Relaxed structures: NbZn3

In NbZn3, one Zn atom in 24 was replaced by Al or Cd. All runs used one cell of 32 atoms, in which the atoms and the lattice relaxed.

Al substituting for Zn in NbZn3 (Pm-3m), 1 in 24, relaxed in PBEsol (VASP):
{"group": "P4/mmm", "cell": {"a": 7.755, "c": 7.777}, "sites": [["Al", "1c", 0.5, 0.5, 0], ["Nb", "4j", 0.2516, 0.2516, 0], ["Nb", "4k", 0.2496, 0.2496, 0.5], ["Zn", "1a", 0, 0, 0], ["Zn", "1b", 0, 0, 0.5], ["Zn", "1d", 0.5, 0.5, 0.5], ["Zn", "2e", 0, 0.5, 0.5], ["Zn", "2f", 0, 0.5, 0], ["Zn", "8s", 0, 0.2495, 0.2498], ["Zn", "8t", 0.2482, 0.5, 0.2524]]}

Cd substituting for Zn in NbZn3 (Pm-3m), 1 in 24, relaxed in PBEsol (VASP):
{"group": "P4/mmm", "cell": {"a": 7.816, "c": 7.746}, "sites": [["Cd", "1c", 0.5, 0.5, 0], ["Nb", "4j", 0.2443, 0.2443, 0], ["Nb", "4k", 0.2498, 0.2498, 0.5], ["Zn", "1a", 0, 0, 0], ["Zn", "1b", 0, 0, 0.5], ["Zn", "1d", 0.5, 0.5, 0.5], ["Zn", "2e", 0, 0.5, 0.5], ["Zn", "2f", 0, 0.5, 0], ["Zn", "8s", 0, 0.2492, 0.2519], ["Zn", "8t", 0.2447, 0.5, 0.2515]]}
